Relaxed structures: Ca2In8Sn

In Ca2In8Sn, one In atom in 24 (site 3 of 3) was replaced by Ga or Pb. All runs used one cell of 33 atoms, in which the atoms and the lattice relaxed.

Ca2In8Sn (Cmmm), relaxed in r2SCAN:
{"group": "Cmmm", "cell": {"a": 6.602, "b": 6.616, "c": 13.652}, "sites": [["Ca", "4k", 0, 0, 0.3284], ["In", "4f", 0.25, 0.25, 0.5], ["In", "4l", 0, 0.5, 0.3287], ["In", "8m", 0.25, 0.25, 0.1541], ["Sn", "2a", 0, 0, 0]]}

Ca2In8Sn (Cmmm), relaxed in PBEsol:
{"group": "Cmmm", "cell": {"a": 6.53, "b": 6.538, "c": 13.552}, "sites": [["Ca", "4k", 0, 0, 0.3283], ["In", "4f", 0.25, 0.25, 0.5], ["In", "4l", 0, 0.5, 0.3294], ["In", "8m", 0.25, 0.25, 0.1547], ["Sn", "2a", 0, 0, 0]]}

Ca2In8Sn (Cmmm), relaxed in HSE06:
{"group": "Cmmm", "cell": {"a": 6.649, "b": 6.663, "c": 13.665}, "sites": [["Ca", "4k", 0, 0, 0.3277], ["In", "4f", 0.25, 0.25, 0.5], ["In", "4l", 0, 0.5, 0.3284], ["In", "8m", 0.25, 0.25, 0.1532], ["Sn", "2a", 0, 0, 0]]}

Ga substituting for In (site 3 of 3) in Ca2In8Sn (Cmmm), 1 in 24, relaxed in r2SCAN:
33
Lattice="4.6883 4.6624 0 -9.3534 4.639 0 0 0 13.5654" pbc="T T T"
Sn 0.004 0.178 0.154
Sn 0.004 4.476 0.154
In -4.627 6.968 2.037
In -0.03 6.988 2.037
In -2.364 4.587 2.074
In -6.982 4.706 2.074
In 2.348 4.659 2.108
Ga 0.004 2.327 2.241
Ca 0.004 0.013 4.414
In -2.325 2.319 4.4
In 2.333 2.335 4.4
Ca -4.673 4.647 4.43
Ca 0.004 4.641 4.414
In -2.329 6.978 4.425
In -4.676 2.326 6.761
In 0.004 2.327 6.769
In -7.009 4.648 6.767
In -2.336 4.646 6.767
In 2.348 4.659 6.756
In -4.67 6.968 6.761
In -2.329 2.329 9.099
In 2.337 2.326 9.099
Ca -4.673 4.647 9.14
Ca 0.017 4.668 9.091
In -2.329 6.978 9.11
Ca -4.674 9.288 9.091
In 0.004 2.327 11.451
In -7.066 4.641 11.483
In -2.279 4.652 11.483
In 2.348 4.659 11.531
In 0.031 6.904 11.526
In -4.688 7.052 11.526
Sn -4.673 4.647 13.472

Ga substituting for In (site 3 of 3) in Ca2In8Sn (Cmmm), 1 in 24, relaxed in PBEsol:
33
Lattice="4.6314 4.6076 0 -9.2456 4.5902 0 0 0 13.4743" pbc="T T T"
Sn -0.002 0.183 0.117
Sn 0.008 4.419 0.117
In -4.568 6.909 2.032
In -0.041 6.891 2.032
In -2.322 4.522 2.071
In 2.319 4.605 2.096
In -6.918 4.67 2.071
Ga 0.003 2.301 2.229
Ca 0.004 0.012 4.388
In -2.303 2.292 4.395
In 2.309 2.31 4.395
Ca -4.62 4.596 4.392
Ca 0.002 4.589 4.388
In -2.304 6.9 4.404
In -4.624 2.302 6.716
In 0.003 2.301 6.724
In -6.927 4.594 6.722
In -2.313 4.598 6.722
In 2.319 4.605 6.714
In -4.616 6.89 6.716
In -2.307 2.304 9.026
Ca 0.012 4.617 9.033
In -6.933 6.888 9.026
In -2.304 6.9 9.044
Ca -4.62 9.182 9.033
Ca -4.62 4.596 9.08
In 0.003 2.301 11.34
In -6.969 4.593 11.403
In -2.271 4.599 11.403
In 2.319 4.605 11.431
In 0.024 6.837 11.449
In -4.633 6.962 11.449
Sn -4.62 4.596 13.425

Ga substituting for In (site 3 of 3) in Ca2In8Sn (Cmmm), 1 in 24, relaxed in HSE06:
33
Lattice="4.7232 4.6964 0 -9.4223 4.6721 0 0 0 13.5763" pbc="T T T"
Sn 0 0.179 0.141
Sn 0.008 4.509 0.141
In -4.655 7.026 2.025
In -0.036 7.031 2.025
In -2.377 4.611 2.062
In -7.038 4.75 2.062
In 2.366 4.692 2.098
Ga 0.004 2.344 2.229
Ca 0.004 0.014 4.411
In -2.345 2.335 4.41
In 2.353 2.353 4.41
Ca -4.707 4.68 4.419
Ca 0.004 4.675 4.411
In -2.346 7.028 4.423
In -4.711 2.345 6.765
In 0.004 2.344 6.776
In -7.059 4.679 6.772
In -2.355 4.682 6.772
In 2.366 4.692 6.764
In -4.703 7.016 6.765
In -2.347 2.346 9.108
In 2.355 2.342 9.108
Ca 0.015 4.705 9.108
In -2.346 7.028 9.125
Ca -4.706 9.352 9.108
Ca -4.707 4.68 9.16
In 0.004 2.344 11.46
In -7.114 4.679 11.508
In -2.3 4.681 11.508
In 2.366 4.692 11.545
In 0.029 6.955 11.554
In -4.72 7.102 11.554
Sn -4.707 4.68 13.493

Pb substituting for In (site 3 of 3) in Ca2In8Sn (Cmmm), 1 in 24, relaxed in r2SCAN:
33
Lattice="4.6651 4.678 0 -9.3202 4.6681 0 0 0 13.7606" pbc="T T T"
Sn -4.658 4.671 0.067
Pb 0.002 2.337 2.101
In -7.013 4.601 2.128
In -2.304 4.742 2.128
In 2.334 4.676 2.084
In -4.711 7.037 2.141
In 0.059 6.984 2.141
Ca -4.658 4.671 4.532
In -2.326 7.01 4.542
In -2.332 2.339 4.558
Ca 0.005 4.686 4.558
In -6.985 7.004 4.558
Ca -4.656 9.335 4.558
In 0.002 2.337 6.899
In -6.988 4.681 6.889
In -2.329 4.662 6.889
In 2.334 4.676 6.891
In -4.644 7.008 6.898
In -0.008 7.012 6.898
In -2.327 2.339 9.235
In 2.33 2.336 9.235
Ca -4.658 4.671 9.228
Ca 0.004 4.677 9.25
Ca 4.664 4.676 9.25
In -2.326 7.01 9.256
In 0.002 2.337 11.626
In -4.654 2.386 11.618
In -6.955 4.673 11.632
In -2.362 4.669 11.632
In 2.334 4.676 11.606
In -4.663 6.956 11.618
Sn -0.006 4.746 13.641
Sn -4.645 9.274 13.641

Pb substituting for In (site 3 of 3) in Ca2In8Sn (Cmmm), 1 in 24, relaxed in PBEsol:
33
Lattice="4.6134 4.6271 0 -9.2264 4.6266 0 0 0 13.6374" pbc="T T T"
Sn -4.613 4.627 0.036
In -4.561 2.302 2.135
Pb 0 2.313 2.067
In -6.931 4.562 2.117
In 2.307 4.627 2.089
In -2.295 4.691 2.117
In -4.665 6.951 2.135
In -2.309 2.318 4.52
Ca -4.613 4.627 4.496
Ca 0 4.634 4.51
In -6.917 6.936 4.52
In -2.306 6.94 4.509
Ca -4.613 9.246 4.51
In 0 2.313 6.835
In -6.921 4.631 6.827
In -2.305 4.623 6.827
In 2.307 4.627 6.828
In -4.603 6.943 6.833
In -0.01 6.938 6.833
In -2.305 2.316 9.143
Ca -4.613 4.627 9.143
In -6.921 6.937 9.143
Ca 0.003 4.627 9.169
Ca 4.61 4.627 9.169
In -2.306 6.94 9.156
In 0 2.313 11.53
In -4.611 2.357 11.498
In -6.899 4.628 11.515
In -2.328 4.625 11.515
In 2.307 4.627 11.506
In -4.616 6.897 11.498
Sn -0.008 4.708 13.552
Sn -4.605 9.173 13.552

Pb substituting for In (site 3 of 3) in Ca2In8Sn (Cmmm), 1 in 24, relaxed in HSE06:
33
Lattice="4.6969 4.7134 0 -9.3871 4.7066 0 0 0 13.7626" pbc="T T T"
Sn -4.692 4.709 0.057
In -4.637 2.332 2.126
Pb 0.001 2.356 2.09
In -7.063 4.644 2.116
In 2.35 4.712 2.074
In -2.322 4.774 2.116
In -4.748 7.086 2.126
In -2.346 2.363 4.547
Ca -4.692 4.709 4.527
Ca 0.005 4.726 4.547
In -7.038 7.055 4.547
In -2.344 7.066 4.532
Ca -4.693 9.405 4.547
In 0.001 2.356 6.898
In -7.041 4.716 6.891
In -2.344 4.701 6.891
In 2.35 4.712 6.889
In -4.672 7.066 6.901
In -0.016 7.065 6.901
In -2.346 2.359 9.236
Ca -4.692 4.709 9.24
In -7.039 7.059 9.236
Ca 0.007 4.71 9.264
Ca 4.692 4.714 9.264
In -2.344 7.066 9.263
In -4.687 2.401 11.632
In 0.001 2.356 11.646
In -7.009 4.71 11.646
In -2.376 4.708 11.646
In 2.35 4.712 11.627
In -4.697 7.017 11.632
Sn -0.006 4.777 13.655
Sn -4.681 9.354 13.655
